Crystal record: TiV2SnO (Cmcm)

TiV2SnO was derived from Ti3SnO (Cmcm) by replacing 66.7% of the Ti by V in an ordered pattern.

r2SCAN: meta-GGA DFT (VASP), gave the structure
PBEsol: plane-wave DFT (GPAW), relaxed for itself
optPBE-vdW: plane-wave DFT (VASP), at the r2SCAN geometry
LDA: plane-wave DFT (VASP), at the r2SCAN geometry

Computing times, on virtual CPUs of a shared Intel Xeon server
Method | k-points | One run
r2SCAN (VASP) | 10×10×4 | not given
r2SCAN (GPAW) | 10×10×4 | 25 min on 8 CPUs
PBEsol (GPAW) | 10×10×4 | 6.2 min on 8 CPUs
optPBE-vdW (VASP) | 10×10×4 | not given
LDA (VASP) | 10×10×4 | not given
rSCAN (VASP) | 10×10×4 | not given
PBEsol+DMFT (w2dynamics) | 10×10×4 | not given
One run is the wall time to compute the 10-atom cell from scratch, at fixed geometry with those k-points, plus any analysis of its bands, orbitals and charges, which differs between methods. DMFT's k-points and times are for primitive cells, which can have fewer atoms, and one run covers its bands and all the iterations of its loop.

optPBE-vdW is a nonlocal van der Waals functional whose exchange was fitted to molecular dimers. The density of states is a broadened average over interpolated bands, and can be 20% or more from the value at the Fermi level itself.

The crystal is orthorhombic (Cmcm). Its primitive cell in JSON:
{"lattice_angstrom": [[1.6824, -5.2792, 0.0], [1.6824, 5.2792, 0.0], [0.0, 0.0, 7.9893]], "species": ["O", "O", "Ti", "Ti", "V", "V", "V", "V", "Sn", "Sn"], "fractional": [[0.0, 0.0, 0.0], [0.0, 0.0, 0.5], [0.9683, 0.0317, 0.25], [0.0317, 0.9683, 0.75], [0.6062, 0.3938, 0.0412], [0.3938, 0.6062, 0.9588], [0.3938, 0.6062, 0.5412], [0.6062, 0.3938, 0.4588], [0.2514, 0.7486, 0.25], [0.7486, 0.2514, 0.75]]}

Property | Method and value
Formation energy (eV/atom) | r2SCAN gives −0.968, PBEsol gives −0.955
Volume per atom (Å³) | r2SCAN gives 14.19, PBEsol gives 13.83
Density of states within 0.4 eV of E_F (states/eV per atom) | r2SCAN gives 0.63, PBEsol gives 0.75, optPBE-vdW gives 0.71, LDA gives 0.73

It has no band gap in r2SCAN, and the states at the Fermi level are mainly V d. The machine-learned potential PET-OMat-S has no result, as it relaxes the crystal to another structure. Dynamical mean-field theory (PBEsol+DMFT in w2dynamics; U = 4.6 eV and J = 0.57 eV on Ti d; U = 5.8 eV and J = 0.64 eV on V d; a static U of 8 eV on O p) describes the paramagnet at 600 K. Such results depend on U and J, and some true Mott insulators stay metals. The paramagnet is a Fermi liquid. It has a mass enhancement of 1.4 and no large unscreened d moment.